Cu3Te6BrCl2 (P1)

This crystal was derived from AuTe2Cl (Cm) by replacing 33.3% of the Cl by Br in an ordered pattern, then replacing Au by Cu.

How was it computed?
Structure relaxed by PBEsol in our DFT code. Relaxed separately: the hybrid HSE06 (our DFT code) and the machine-learned potential PET-OMat-S.

Computing times, on virtual CPUs of a shared AMD EPYC server
Method | k-points | One run
PBEsol (our DFT code) | 6×5×4 | 2.9 min on 1 CPU
r2SCAN (VASP) | 6×5×4 | not given
HSE06 (our DFT code) | 6×5×4 | 2.3 min on 8 CPUs
MN12-SX (VASP) | 3×3×3 | not given
PET-OMat-S | n/a | under 1 s on 1 CPU
One run is the wall time to compute the 12-atom cell from scratch, at fixed geometry with those k-points, plus any analysis of its bands, orbitals and charges, which differs between methods.

The cell's proportions changed by 23% as it relaxed. The formation energy's elemental references include the Br2 molecule. HSE06 tends to make a metal's bands too wide and its moments too large, so a GGA is often nearer to measurement. The density of states is a broadened average over interpolated bands, and can be 20% or more from the value at the Fermi level itself.

Where are the atoms?
The crystal is triclinic (P1). Its primitive cell in POSCAR format:
Cu3Te6BrCl2
1.0
-1.0294 -3.8801 4.596
4.3515 1.3779 4.1081
-6.506 6.4207 0.1838
Br Cl Te Cu
1 2 6 3
Direct
0.3008 0.7386 0.2035
0.6329 0.4217 0.8717
0.9593 0.0871 0.5409
0.6313 0.7384 0.5617
0.9618 0.4101 0.2314
0.2949 0.0782 0.8906
0.0183 0.6414 0.8011
0.3499 0.3033 0.4677
0.6816 0.9765 0.1298
0.0228 0.0093 0.0332
0.3683 0.6619 0.7093
0.6996 0.3251 0.3763

What does the calculation predict?
Property | Method and value
Formation energy (eV/atom) | PBEsol gives −0.213, HSE06 gives −0.218, PET-OMat-S gives −0.265
Volume per atom (Å³) | PBEsol gives 25.28, HSE06 gives 27.06, PET-OMat-S gives 27.49
Bulk modulus (GPa) | PET-OMat-S gives 19
Density of states within 0.4 eV of E_F (states/eV per atom) | PBEsol gives 0.28, HSE06 gives 0.20

It has no band gap in PBEsol, and the states at the Fermi level are mainly Te p. It has none in HSE06 either.

What is known of its stability?
At 0 K, PET-OMat-S finds no imaginary vibration in a supercell of 48 atoms.